Computed properties of Zr6FeCo5 (Cmmm)

The starting structure is a calculated one from the Alexandria database (agm006116410).

Our DFT code relaxed the cell in r2SCAN, with our DFT code's soft PAW datasets, plane waves to 500 eV, Gaussian smearing of 0.1 eV. That geometry also served for the hybrid HSE06 (our DFT code). A copy was also relaxed with PBEsol (our DFT code).

Computing times, on virtual CPUs of a shared AMD EPYC server
Method | k-points | One run
r2SCAN (our DFT code) | 8×8×5 | 1.7 min on 4 CPUs
r2SCAN (VASP) | 8×8×5 | not given
PBEsol (our DFT code) | 8×8×5 | 94 s on 2 CPUs
r2SCAN+rVV10 (our DFT code) | 8×8×5 | 72 s on 2 CPUs
HSE06 (our DFT code) | 8×8×5 | 1.8 min on 16 CPUs
HISS (our DFT code) | 8×8×5 | 1.7 min on 16 CPUs
PBEsol+DMFT (w2dynamics) | 8×6×8 | not given
One run is the wall time to compute the 12-atom cell from scratch, at fixed geometry with those k-points, plus any analysis of its bands, orbitals and charges, which differs between methods. DMFT's k-points and times are for primitive cells, which can have fewer atoms, and one run covers its bands and all the iterations of its loop.

r2SCAN tends to overstate a metal's moments. HSE06 tends to make a metal's bands too wide and its moments too large, so a GGA is often nearer to measurement. The density of states is a broadened average over interpolated bands, and can be 20% or more from the value at the Fermi level itself. Bulk Zr6FeCo5 was computed with parallel spins. At its relaxed geometry under PBEsol, the lower of two antiparallel starts ends within 15 meV per magnetic atom, so the true order is left open. That test may not hold for r2SCAN, which finds much larger moments.

Property | r2SCAN | HSE06 | PBEsol
Formation energy (eV/atom) | −0.297 | n/a | −0.291
Spin moment per atom (μB) | 0.44 | 0.44 | 0.33
Volume per atom (Å³) | 16.49 | n/a | 15.54
Bulk modulus (GPa) | n/a | n/a | 146
Density of states within 0.4 eV of E_F (states/eV per atom) | 0.54 | 0.40 | 0.92
Shear modulus (GPa) | n/a | n/a | 46

It has no band gap in r2SCAN. It has none in HSE06 or HISS either. Dynamical mean-field theory (PBEsol+DMFT in w2dynamics; U = 7.3 eV and J = 0.88 eV on Co d; U = 6.6 eV and J = 0.82 eV on Fe d) describes the paramagnet at 600 K. Such results depend on U and J. The paramagnet is a Fermi liquid. It has a mass enhancement of 1.9 and no large unscreened d moment.

At 0 K, PBEsol finds no imaginary vibration at the zone centre.

{"space_group": "Cmmm (No. 65)", "abc_angstrom": [4.54, 13.619, 6.401], "angles": [90, 90, 90], "sites": [["Fe", "2b", 0, 0.5, 0], ["Co", "2c", 0, 0.5, 0.5], ["Co", "4i", 0, 0.1673, 0], ["Co", "4j", 0, 0.1666, 0.5], ["Zr", "4k", 0, 0, 0.2483], ["Zr", "8n", 0, 0.3343, 0.2492]]}